Relaxed structures: CuCrBr4

In CuCrBr4, one Br atom in 16 (next to 1 Cr and 2 Cu) was replaced by S, Se or Te. All runs used one cell of 24 atoms, in which the atoms and the lattice relaxed.

S substituting for Br (next to 1 Cr and 2 Cu) in CuCrBr4 (P2/m), 1 in 16, spin-polarized, relaxed in rVV10:
24
Lattice="-5.3934 0 -6.7869 6.5954 0 -6.5012 5.9944 -7.3968 0.1428" pbc="T T T"
Br 2.596 -1.833 -12.219
Br -0.399 0 -11.289
Br 5.665 -3.769 -11.084
Cu 1.096 -1.661 -9.822
Cu 7.09 -5.736 -9.679
Br 2.138 -3.725 -8.668
S 2.037 0 -8.625
Br -0.871 -1.883 -7.68
Br 5.147 -1.829 -7.573
Br 5.124 -5.514 -7.538
Cr 0.642 0 -6.801
Cr 0.566 -3.716 -6.64
Cr 6.56 -3.68 -6.497
Cr 6.558 0 -6.506
Br 1.995 -5.564 -5.575
Br 2.014 -1.851 -5.636
Br 8.008 -5.546 -5.494
Br -0.967 0 -4.605
Br 5.064 -3.628 -4.44
Cu 0.341 -1.84 -3.417
Cu 6.335 -5.557 -3.274
Br 1.537 -3.672 -2.024
Br 1.549 0 -2.015
Br 4.546 -5.568 -0.929

Se substituting for Br (next to 1 Cr and 2 Cu) in CuCrBr4 (P2/m), 1 in 16, spin-polarized, relaxed in rVV10:
24
Lattice="-5.3963 0 -6.8327 6.5989 0 -6.5446 5.9976 -7.412 0.1441" pbc="T T T"
Br 2.612 -1.834 -12.327
Br -0.391 0 -11.382
Br 5.678 -3.777 -11.152
Cu 0.989 -1.748 -9.946
Cu 6.986 -5.664 -9.802
Br 2.136 -3.733 -8.715
Se 2.123 0 -8.749
Br -0.859 -1.882 -7.711
Br 5.139 -5.53 -7.567
Br 5.153 -1.833 -7.614
Cr 0.632 0 -6.789
Cr 0.581 -3.727 -6.685
Cr 6.572 0 -6.556
Cr 6.579 -3.685 -6.54
Br 2.015 -1.85 -5.653
Br 2.01 -5.578 -5.638
Br 8.013 -5.562 -5.509
Br -0.975 0 -4.62
Br 5.077 -3.635 -4.463
Cu 0.347 -1.828 -3.417
Cu 6.345 -5.584 -3.273
Br 1.535 -3.679 -2.026
Br 1.558 0 -2.028
Br 4.552 -5.579 -0.926

Te substituting for Br (next to 1 Cr and 2 Cu) in CuCrBr4 (P2/m), 1 in 16, spin-polarized, relaxed in rVV10:
24
Lattice="-5.4456 0 -6.9328 6.5827 0 -6.5742 6.0141 -7.4439 0.1793" pbc="T T T"
Br 2.555 -1.847 -12.485
Br -0.433 0 -11.504
Br 5.627 -3.77 -11.232
Cu 0.941 -1.844 -10.146
Cu 6.955 -5.599 -9.966
Te 2.244 0 -8.904
Br 2.083 -3.759 -8.795
Br -0.867 -1.868 -7.771
Br 5.147 -5.576 -7.592
Br 5.131 -1.853 -7.633
Cr 0.591 0 -6.773
Cr 0.555 -3.727 -6.748
Cr 6.569 -3.717 -6.569
Cr 6.556 0 -6.592
Br 1.987 -5.597 -5.732
Br 1.98 -1.851 -5.669
Br 7.994 -5.593 -5.49
Br -1.034 0 -4.638
Br 5.058 -3.674 -4.479
Cu 0.259 -1.819 -3.39
Cu 6.273 -5.625 -3.211
Br 1.537 0 -2.051
Br 1.515 -3.685 -2.041
Br 4.563 -5.591 -0.88
